Relaxed structures: Cd2Hg3S2Te3

In Cd2Hg3S2Te3 at 6 GPa, every Cd atom was replaced by Mg, Zn or Pb. Each began in the structure of Cd2Hg3S2Te3, and the atoms and the lattice relaxed at 6 GPa within its symmetry.

Cd2Hg3S2Te3 (Imm2), at 6 GPa, relaxed in GAM (VASP):
{"group": "Imm2", "cell": {"a": 4.122, "b": 5.837, "c": 21.129}, "sites": [["Cd", "2a", 0, 0, 0.1765], ["Cd", "2a", 0, 0, 0.3964], ["Hg", "2a", 0, 0, 0.6047], ["Hg", "2a", 0, 0, 0.8186], ["Hg", "2a", 0, 0, 0.9976], ["S", "2b", 0, 0.5, 0.4053], ["S", "2b", 0, 0.5, 0.5996], ["Te", "2b", 0, 0.5, 0.2051], ["Te", "2b", 0, 0.5, 0.7965], ["Te", "2b", 0, 0.5, 0.9998]]}

Mg2Hg3S2Te3 (Imm2), at 6 GPa, relaxed in r2SCAN (VASP):
{"group": "Imm2", "cell": {"a": 3.988, "b": 5.604, "c": 20.363}, "sites": [["Hg", "2a", 0, 0, 0.002], ["Hg", "2a", 0, 0, 0.6036], ["Hg", "2a", 0, 0, 0.8186], ["Mg", "2a", 0, 0, 0.1784], ["Mg", "2a", 0, 0, 0.3936], ["S", "2b", 0, 0.5, 0.4058], ["S", "2b", 0, 0.5, 0.6041], ["Te", "2b", 0, 0.5, 0.2052], ["Te", "2b", 0, 0.5, 0.7936], ["Te", "2b", 0, 0.5, 0.9952]]}

Mg2Hg3S2Te3 (Imm2), at 6 GPa, relaxed in PBEsol (VASP):
{"group": "Imm2", "cell": {"a": 3.938, "b": 5.554, "c": 20.187}, "sites": [["Hg", "2a", 0, 0, 0.0027], ["Hg", "2a", 0, 0, 0.6041], ["Hg", "2a", 0, 0, 0.8201], ["Mg", "2a", 0, 0, 0.1776], ["Mg", "2a", 0, 0, 0.393], ["S", "2b", 0, 0.5, 0.4065], ["S", "2b", 0, 0.5, 0.6021], ["Te", "2b", 0, 0.5, 0.207], ["Te", "2b", 0, 0.5, 0.7913], ["Te", "2b", 0, 0.5, 0.9957]]}

Mg2Hg3S2Te3 (Imm2), at 6 GPa, relaxed in GAM (VASP):
{"group": "Imm2", "cell": {"a": 4.051, "b": 5.706, "c": 21.056}, "sites": [["Hg", "2a", 0, 0, 0.0013], ["Hg", "2a", 0, 0, 0.6037], ["Hg", "2a", 0, 0, 0.8206], ["Mg", "2a", 0, 0, 0.1756], ["Mg", "2a", 0, 0, 0.3925], ["S", "2b", 0, 0.5, 0.4059], ["S", "2b", 0, 0.5, 0.6082], ["Te", "2b", 0, 0.5, 0.2045], ["Te", "2b", 0, 0.5, 0.7944], ["Te", "2b", 0, 0.5, 0.9933]]}

Zn2Hg3S2Te3 (Imm2), at 6 GPa, relaxed in r2SCAN (VASP):
{"group": "Imm2", "cell": {"a": 3.902, "b": 5.6, "c": 20.115}, "sites": [["Hg", "2a", 0, 0, 0.0025], ["Hg", "2a", 0, 0, 0.6], ["Hg", "2a", 0, 0, 0.8175], ["S", "2b", 0, 0.5, 0.4059], ["S", "2b", 0, 0.5, 0.609], ["Te", "2b", 0, 0.5, 0.2048], ["Te", "2b", 0, 0.5, 0.7977], ["Te", "2b", 0, 0.5, 0.9911], ["Zn", "2a", 0, 0, 0.179], ["Zn", "2a", 0, 0, 0.3925]]}

Zn2Hg3S2Te3 (Imm2), at 6 GPa, relaxed in PBEsol (VASP):
{"group": "Imm2", "cell": {"a": 3.856, "b": 5.537, "c": 19.858}, "sites": [["Hg", "2a", 0, 0, 0.0046], ["Hg", "2a", 0, 0, 0.5995], ["Hg", "2a", 0, 0, 0.8187], ["S", "2b", 0, 0.5, 0.4067], ["S", "2b", 0, 0.5, 0.6078], ["Te", "2b", 0, 0.5, 0.2055], ["Te", "2b", 0, 0.5, 0.7946], ["Te", "2b", 0, 0.5, 0.9898], ["Zn", "2a", 0, 0, 0.1811], ["Zn", "2a", 0, 0, 0.3917]]}

Zn2Hg3S2Te3 (Imm2), at 6 GPa, relaxed in GAM (VASP):
{"group": "Imm2", "cell": {"a": 4.0, "b": 5.766, "c": 21.018}, "sites": [["Hg", "2a", 0, 0, 0.6018], ["Hg", "2a", 0, 0, 0.8165], ["Hg", "2a", 0, 0, 0.9953], ["S", "2b", 0, 0.5, 0.4057], ["S", "2b", 0, 0.5, 0.6117], ["Te", "2b", 0, 0.5, 0.2049], ["Te", "2b", 0, 0.5, 0.8052], ["Te", "2b", 0, 0.5, 0.9957], ["Zn", "2a", 0, 0, 0.1703], ["Zn", "2a", 0, 0, 0.3928]]}

Pb2Hg3S2Te3 (Imm2), at 6 GPa, relaxed in r2SCAN (VASP):
{"group": "Imm2", "cell": {"a": 4.184, "b": 5.842, "c": 20.709}, "sites": [["Hg", "2a", 0, 0, 0.6105], ["Hg", "2a", 0, 0, 0.8172], ["Hg", "2a", 0, 0, 0.9927], ["Pb", "2a", 0, 0, 0.1736], ["Pb", "2a", 0, 0, 0.4011], ["S", "2b", 0, 0.5, 0.4051], ["S", "2b", 0, 0.5, 0.5871], ["Te", "2b", 0, 0.5, 0.0116], ["Te", "2b", 0, 0.5, 0.2081], ["Te", "2b", 0, 0.5, 0.7931]]}

Pb2Hg3S2Te3 (Imm2), at 6 GPa, relaxed in PBEsol (VASP):
{"group": "Imm2", "cell": {"a": 4.127, "b": 5.771, "c": 20.46}, "sites": [["Hg", "2a", 0, 0, 0.6118], ["Hg", "2a", 0, 0, 0.8182], ["Hg", "2a", 0, 0, 0.9928], ["Pb", "2a", 0, 0, 0.1725], ["Pb", "2a", 0, 0, 0.4009], ["S", "2b", 0, 0.5, 0.4047], ["S", "2b", 0, 0.5, 0.5848], ["Te", "2b", 0, 0.5, 0.0122], ["Te", "2b", 0, 0.5, 0.2106], ["Te", "2b", 0, 0.5, 0.7915]]}

Pb2Hg3S2Te3 (Imm2), at 6 GPa, relaxed in GAM (VASP):
{"group": "Imm2", "cell": {"a": 4.288, "b": 5.969, "c": 21.508}, "sites": [["Hg", "2a", 0, 0, 0.6083], ["Hg", "2a", 0, 0, 0.8165], ["Hg", "2a", 0, 0, 0.9915], ["Pb", "2a", 0, 0, 0.1736], ["Pb", "2a", 0, 0, 0.4007], ["S", "2b", 0, 0.5, 0.4058], ["S", "2b", 0, 0.5, 0.5916], ["Te", "2b", 0, 0.5, 0.0112], ["Te", "2b", 0, 0.5, 0.2052], ["Te", "2b", 0, 0.5, 0.7955]]}
